Crystal record: Zn3Hg3S4Se2 (P1)

This crystal was modelled from Cd3S2Se (Imm2; itself made from CdS by substitution) by replacing Cd by Hg, then rearranging the S and Se atoms into a pattern of space group Cm, then replacing 50% of the Hg by Zn in an ordered pattern.

Our DFT code relaxed the cell in PBEsol, with our DFT code's soft PAW datasets, plane waves to 420 eV, Gaussian smearing of 0.02 eV. That geometry also served for the hybrid PBE0 (our DFT code).

Computing times, on virtual CPUs of a shared Intel Xeon (Granite Rapids) server
Method | k-points | One run
PBEsol (our DFT code) | 4×5×5 | 3.2 min on 2 CPUs
r2SCAN+D3(BJ)-ATM (our DFT code) | 4×5×5 | 2.9 min on 2 CPUs
PBE0 (our DFT code) | 2×3×3 | 5.6 min on 2 CPUs
One run is the wall time to compute the 12-atom cell from scratch, at fixed geometry with those k-points, plus any analysis of its bands, orbitals and charges, which differs between methods.

Spin-orbit coupling is left out of the properties listed below, though the crystal holds Hg. The formation energy's elemental references include the S8 molecule.

The crystal is triclinic (P1). Its primitive cell in POSCAR format:
Zn3Hg3S4Se2
1.0
4.0448 0.0092 -5.7213
4.017 -0.0097 5.7017
-2.015 -6.0206 -2.8408
S Se Hg Zn
4 2 3 3
Direct
0.884 0.796 0.3571
0.3904 0.2746 0.3322
0.3645 0.9776 0.6886
0.3918 0.6306 0.9851
0.858 0.4746 0.6676
0.8553 0.1013 0.9806
0.5004 0.6725 0.3447
0.008 0.1681 0.3351
0.01 0.5097 0.0068
0.011 0.842 0.6651
0.4865 0.3287 0.668
0.485 0.993 0.9964

At 0 K, the machine-learned potential PET-OMAD-S finds no imaginary vibration in a supercell of 48 atoms. Its PBEsol energy of mixing from Hg3S2Se and Zn3S2Se in the Cm structure is +18 meV/atom.

Band gap (eV): PBEsol gives 0.18, PBE0 gives 1.88
Formation energy (eV/atom): PBEsol gives −0.466
Volume per atom (Å³): PBEsol gives 23.12

The PBEsol gap is so narrow that the bands may be crossed or inverted. Local-orbital PBE in the program SIESTA disagrees on the volume per atom, giving 24.81 Å³. r2SCAN+D3(BJ)-ATM in our DFT code disagrees on the formation energy, giving −0.589 eV/atom.